Relaxed structures: CdSe

One point defect at a time was put into CdSe: Cd-on-Se antisite; Se interstitial. The perfect cell has 32 atoms. Its lattice was held, and the atoms relaxed.

A neutral Cd-on-Se antisite in CdSe (F-43m), 32-atom cell, spin-polarized, relaxed in PBEsol (VASP):
{"group": "I-43m", "cell": {"a": 12.18}, "sites": [["Cd", "2a", 0, 0, 0], ["Cd", "8c", 0.1333, 0.1333, 0.1333], ["Cd", "24g", 0.1242, 0.3757, 0.3757], ["Se", "6b", 0, 0, 0.5], ["Se", "24g", 0.0017, 0.2513, 0.7487]]}

A neutral Se interstitial in CdSe (F-43m), 32-atom cell, relaxed in PBEsol (VASP):
33
Lattice="6.09 6.09 -6.09 -6.09 -6.09 -6.09 -6.09 6.09 -6.09" pbc="T T T"
Cd -3.066 6.048 -15.245
Se -2.297 9.658 -14.199
Se -7.644 4.524 -13.721
Se -4.619 7.473 -13.677
Cd -3.038 3.029 -12.195
Cd -6.156 5.988 -12.151
Cd -0.071 6.019 -12.193
Cd 0.056 0.138 -11.889
Cd -3.165 8.909 -11.891
Se -7.672 1.304 -10.859
Se -4.63 4.446 -10.675
Se -4.588 -1.525 -10.616
Se 1.48 10.573 -10.615
Se -1.577 1.596 -10.538
Se -1.532 7.453 -10.539
Cd -6.12 2.734 -9.298
Cd -3.066 -0.007 -9.087
Cd 0.108 3.032 -9.099
Cd -3.217 6.017 -9.1
Cd -0.042 9.055 -9.087
Se -1.555 4.525 -7.73
Se -4.579 -4.515 -7.585
Se -7.644 -1.566 -7.647
Se -4.63 1.468 -7.591
Se 1.522 7.579 -7.592
Cd -3.128 3.124 -6.217
Cd 0.019 5.924 -6.216
Cd -3.044 -3.029 -6.06
Se -1.526 1.656 -4.768
Se -4.568 -1.487 -4.584
Cd -3.077 0.225 -3.208
Cd -0.04 3.001 -3.064
Se -0.81 -0.609 -2.018
